Computed properties of Sc5Rh6Ga (Immm)

The starting structure is a calculated one from the Alexandria database (agm006100562).

Structure relaxed by r2SCAN in our DFT code. Also run on that structure: the hybrid HSE06 (our DFT code). Relaxed separately: PBEsol (our DFT code) and the machine-learned potential MACE-MPA-0.

Computing times, on virtual CPUs of a shared AMD EPYC server
Method | k-points | One run
r2SCAN (our DFT code) | 7×7×7 | 1.7 min on 2 CPUs
r2SCAN (VASP) | 7×7×7 | not given
PBEsol (our DFT code) | 7×7×7 | 67 s on 1 CPU
r2SCAN+SOC (our DFT code) | 7×7×7 | 97 s on 4 CPUs
HSE06 (our DFT code) | 7×7×7 | 51 s on 16 CPUs
MACE-MPA-0 | n/a | under 1 s on 1 CPU
One run is the wall time to compute the 12-atom cell from scratch, at fixed geometry with those k-points, plus any analysis of its bands, orbitals and charges, which differs between methods.

HSE06 tends to make a metal's bands too wide and its moments too large, so a GGA is often nearer to measurement. The density of states is a broadened average over interpolated bands, and can be 20% or more from the value at the Fermi level itself.

The crystal is orthorhombic (Immm). Its primitive cell in fractional coordinates:
a, b, c = 4.479, 6.373, 7.753 Å; α, β, γ = 114.27°, 106.79°, 90°
Sc 0 0 0
Sc 0.6593 0.6593 0.3187
Sc 0.3407 0.3407 0.6813
Sc 0.3309 0.8309 0.6617
Sc 0.6691 0.1691 0.3383
Ga 0 0.5 0
Rh 0.5 0.7505 0
Rh 0.5 0.2495 0
Rh 0.835 0.0865 0.67
Rh 0.165 0.9135 0.33
Rh 0.835 0.5835 0.67
Rh 0.165 0.4165 0.33

At 0 K, PBEsol finds no imaginary vibration at the zone centre.

Property | Method and value
Formation energy (eV/atom) | r2SCAN gives −1.060, PBEsol gives −0.979, MACE-MPA-0 gives −1.000
Volume per atom (Å³) | r2SCAN gives 15.94, PBEsol gives 15.61, MACE-MPA-0 gives 16.18
Bulk modulus (GPa) | PBEsol gives 162, MACE-MPA-0 gives 144
Density of states within 0.4 eV of E_F (states/eV per atom) | r2SCAN gives 0.30, HSE06 gives 0.21, PBEsol gives 0.33
Shear modulus (GPa) | PBEsol gives 68, MACE-MPA-0 gives 61
Debye temperature from elasticity (K) | PBEsol gives 387, MACE-MPA-0 gives 369

It has no band gap in r2SCAN, and the states at the Fermi level are mainly Sc d and Rh d. It has none in HSE06 either.